Relaxed structures: In2SbTe

In In2SbTe, every In atom was replaced by Sc or Y. Each began in the structure of In2SbTe, and the atoms and the lattice relaxed within its symmetry.

In2SbTe (P4/mmm), relaxed in rSCAN (GPAW):
{"group": "P4/mmm", "cell": {"a": 4.357, "c": 6.095}, "sites": [["In", "1a", 0, 0, 0], ["In", "1d", 0.5, 0.5, 0.5], ["Sb", "1b", 0, 0, 0.5], ["Te", "1c", 0.5, 0.5, 0]]}

In2SbTe (P4/mmm), relaxed in TM (VASP):
{"group": "P4/mmm", "cell": {"a": 4.307, "c": 6.028}, "sites": [["In", "1a", 0, 0, 0], ["In", "1d", 0.5, 0.5, 0.5], ["Sb", "1b", 0, 0, 0.5], ["Te", "1c", 0.5, 0.5, 0]]}

In2SbTe (P4/mmm), relaxed in HSE06 (our DFT code):
{"group": "P4/mmm", "cell": {"a": 4.337, "c": 6.123}, "sites": [["In", "1a", 0, 0, 0], ["In", "1d", 0.5, 0.5, 0.5], ["Sb", "1b", 0, 0, 0.5], ["Te", "1c", 0.5, 0.5, 0]]}

In2SbTe (P4/mmm), relaxed in LDA (CP2K):
{"group": "P4/mmm", "cell": {"a": 4.288, "c": 6.025}, "sites": [["In", "1a", 0, 0, 0], ["In", "1d", 0.5, 0.5, 0.5], ["Sb", "1b", 0, 0, 0.5], ["Te", "1c", 0.5, 0.5, 0]]}

Sc2SbTe (P4/mmm), relaxed in rSCAN (GPAW):
{"group": "P4/mmm", "cell": {"a": 4.155, "c": 5.869}, "sites": [["Sb", "1b", 0, 0, 0.5], ["Sc", "1a", 0, 0, 0], ["Sc", "1d", 0.5, 0.5, 0.5], ["Te", "1c", 0.5, 0.5, 0]]}

Sc2SbTe (P4/mmm), relaxed in HSE06 (our DFT code):
{"group": "P4/mmm", "cell": {"a": 4.143, "c": 5.844}, "sites": [["Sb", "1b", 0, 0, 0.5], ["Sc", "1a", 0, 0, 0], ["Sc", "1d", 0.5, 0.5, 0.5], ["Te", "1c", 0.5, 0.5, 0]]}

Sc2SbTe (P4/mmm), relaxed in LDA (CP2K):
{"group": "P4/mmm", "cell": {"a": 4.067, "c": 5.74}, "sites": [["Sb", "1b", 0, 0, 0.5], ["Sc", "1a", 0, 0, 0], ["Sc", "1d", 0.5, 0.5, 0.5], ["Te", "1c", 0.5, 0.5, 0]]}

Y2SbTe (P4/mmm), relaxed in TM (VASP):
{"group": "P4/mmm", "cell": {"a": 4.332, "c": 6.12}, "sites": [["Sb", "1b", 0, 0, 0.5], ["Te", "1c", 0.5, 0.5, 0], ["Y", "1a", 0, 0, 0], ["Y", "1d", 0.5, 0.5, 0.5]]}

Y2SbTe (P4/mmm), held on the lattice of In2SbTe, relaxed in r2SCAN (our DFT code):
{"group": "P4/mmm", "cell": {"a": 4.364, "c": 6.099}, "sites": [["Sb", "1b", 0, 0, 0.5], ["Te", "1c", 0.5, 0.5, 0], ["Y", "1a", 0, 0, 0], ["Y", "1d", 0.5, 0.5, 0.5]]}

Y2SbTe (P4/mmm), held on the lattice of In2SbTe, relaxed in PBEsol (our DFT code):
{"group": "P4/mmm", "cell": {"a": 4.315, "c": 6.058}, "sites": [["Sb", "1b", 0, 0, 0.5], ["Te", "1c", 0.5, 0.5, 0], ["Y", "1a", 0, 0, 0], ["Y", "1d", 0.5, 0.5, 0.5]]}

Y2SbTe (P4/mmm), held on the lattice of In2SbTe, relaxed in rSCAN (GPAW):
{"group": "P4/mmm", "cell": {"a": 4.357, "c": 6.095}, "sites": [["Sb", "1b", 0, 0, 0.5], ["Te", "1c", 0.5, 0.5, 0], ["Y", "1a", 0, 0, 0], ["Y", "1d", 0.5, 0.5, 0.5]]}

Y2SbTe (P4/mmm), held on the lattice of In2SbTe, relaxed in HSE06 (our DFT code):
{"group": "P4/mmm", "cell": {"a": 4.337, "c": 6.123}, "sites": [["Sb", "1b", 0, 0, 0.5], ["Te", "1c", 0.5, 0.5, 0], ["Y", "1a", 0, 0, 0], ["Y", "1d", 0.5, 0.5, 0.5]]}

Y2SbTe (P4/mmm), held on the lattice of In2SbTe, relaxed in LDA (CP2K):
{"group": "P4/mmm", "cell": {"a": 4.288, "c": 6.025}, "sites": [["Sb", "1b", 0, 0, 0.5], ["Te", "1c", 0.5, 0.5, 0], ["Y", "1a", 0, 0, 0], ["Y", "1d", 0.5, 0.5, 0.5]]}
